Relaxed structures: HfSnS4

In HfSnS4, every S atom was replaced by O, Se or Te. Each began in the structure of HfSnS4, and the atoms and the lattice relaxed within its symmetry.

HfSnO4 (I-4), relaxed in PBE (VASP):
{"group": "I-4", "cell": {"a": 6.302, "c": 8.963}, "sites": [["Hf", "2d", 0, 0.5, 0.75], ["O", "8g", 0.0295, 0.2506, 0.8746], ["Sn", "2a", 0, 0, 0]]}

HfSnSe4 (I-4), relaxed in PBE (VASP):
{"group": "I-4", "cell": {"a": 6.221, "c": 10.741}, "sites": [["Hf", "2d", 0, 0.5, 0.75], ["Se", "8g", 0.2447, 0.2477, 0.8699], ["Sn", "2a", 0, 0, 0]]}

HfSnSe4 (I-4), held on the lattice of HfSnS4, relaxed in PBE (VASP):
{"group": "I-4", "cell": {"a": 6.067, "c": 10.255}, "sites": [["Hf", "2d", 0, 0.5, 0.75], ["Se", "8g", 0.2368, 0.253, 0.3692], ["Sn", "2a", 0, 0, 0]]}
